Relaxed structures: Ag2CdGeS3Se

In Ag2CdGeS3Se, every S atom was replaced by O or Te. Each began in the structure of Ag2CdGeS3Se, and the atoms and the lattice relaxed within its symmetry.

Ag2CdGeS3Se (Cm), relaxed in HISS:
{"group": "Cm", "cell": {"a": 8.049, "b": 7.941, "c": 7.152, "beta": 123.82}, "sites": [["Ag", "4b", 0.0006, 0.2343, 0.9988], ["Cd", "2a", 0.4929, 0, 0.4842], ["Ge", "2a", 0.4859, 0.5, 0.4843], ["S", "2a", 0.3739, 0.5, 0.7056], ["S", "4b", 0.3785, 0.2764, 0.2602], ["Se", "2a", 0.336, 0, 0.7261]]}

Ag2CdGeO3Se (Cm), relaxed in PBEsol:
{"group": "Cm", "cell": {"a": 7.127, "b": 6.86, "c": 6.024, "beta": 117.03}, "sites": [["Ag", "4b", 0.445, 0.2948, 0.0038], ["Cd", "2a", 0.0248, 0.5, 0.5229], ["Ge", "2a", 0.0548, 0, 0.5402], ["O", "2a", 0.1855, 0, 0.3528], ["O", "4b", 0.1006, 0.2137, 0.7232], ["Se", "2a", 0.1967, 0.5, 0.2118]]}

Ag2CdGeO3Se (Cm), relaxed in HSE06:
{"group": "Cm", "cell": {"a": 7.307, "b": 6.951, "c": 6.287, "beta": 119.91}, "sites": [["Ag", "4b", 0.4594, 0.2936, 0.9914], ["Cd", "2a", 0.0102, 0.5, 0.5259], ["Ge", "2a", 0.0523, 0, 0.5393], ["O", "2a", 0.1698, 0, 0.3557], ["O", "4b", 0.1081, 0.2109, 0.7162], ["Se", "2a", 0.1856, 0.5, 0.2456]]}

Ag2CdGeTe3Se (Cm), relaxed in PBEsol:
{"group": "Cm", "cell": {"a": 8.727, "b": 8.835, "c": 7.515, "beta": 124.82}, "sites": [["Ag", "4b", 0.0012, 0.2641, 0.0219], ["Cd", "2a", 0.4983, 0.5, 0.5006], ["Ge", "2a", 0.0129, 0.5, 0.5032], ["Se", "2a", 0.1213, 0.5, 0.2696], ["Te", "2a", 0.1456, 0, 0.2458], ["Te", "4b", 0.1242, 0.2643, 0.7593]]}

Ag2CdGeTe3Se (Cm), relaxed in HISS:
{"group": "Cm", "cell": {"a": 8.719, "b": 8.839, "c": 7.644, "beta": 124.1}, "sites": [["Ag", "4b", 0.0053, 0.2641, 0.021], ["Cd", "2a", 0.4941, 0.5, 0.5021], ["Ge", "2a", 0.0092, 0.5, 0.5028], ["Se", "2a", 0.1187, 0.5, 0.279], ["Te", "2a", 0.1502, 0, 0.2562], ["Te", "4b", 0.1229, 0.2678, 0.7498]]}
